Au2Bi2SnSb (Pmm2)

Au2Bi2SnSb was derived from Au2In2SnSb (Pmm2; itself made from AuIn2 by substitution) by replacing In by Bi.

How was it computed?
PBEsol: plane-wave DFT (VASP), gave the structure
MACE-MPA-0: machine-learned potential, relaxed for itself
r2SCAN: meta-GGA DFT (VASP), relaxed for itself

Computing times, on virtual CPUs of a shared server
Method | k-points | One run
PBEsol (VASP) | 7×7×3 | 4.4 min on 2 CPUs
r2SCAN (VASP) | 7×7×3 | 4.1 min on 12 CPUs
MACE-MPA-0 | n/a | under 1 s on 1 CPU
One run is the wall time to compute the 12-atom cell from scratch, at fixed geometry with those k-points, plus any analysis of its bands, orbitals and charges, which differs between methods.

The density of states is a broadened average over interpolated bands, and can be 20% or more from the value at the Fermi level itself.

Where are the atoms?
{"space_group": "Pmm2 (No. 25)", "abc_angstrom": [4.823, 4.826, 13.769], "angles": [90, 90, 90], "sites": [["Bi", "1c", 0.5, 0, 0.3727], ["Bi", "1b", 0, 0.5, 0.6288], ["Bi", "1c", 0.5, 0, 0.6286], ["Bi", "1b", 0, 0.5, 0.1215], ["Sn", "1c", 0.5, 0, 0.8773], ["Sn", "1b", 0, 0.5, 0.8764], ["Sb", "1c", 0.5, 0, 0.1207], ["Sb", "1b", 0, 0.5, 0.374], ["Au", "1a", 0, 0, 0.9916], ["Au", "1d", 0.5, 0.5, 0.2498], ["Au", "1a", 0, 0, 0.494], ["Au", "1d", 0.5, 0.5, 0.7646]]}

What does the calculation predict?
Property | Method and value
Formation energy (eV/atom) | PBEsol gives −0.053, MACE-MPA-0 gives −0.042
Volume per atom (Å³) | PBEsol gives 26.71, MACE-MPA-0 gives 27.96, r2SCAN gives 27.42
Density of states within 0.4 eV of E_F (states/eV per atom) | PBEsol gives 0.35, r2SCAN gives 0.35

It has no band gap in PBEsol.

What is known of its stability?
At 0 K, MACE-MPA-0 finds a vibration that is very soft or unstable.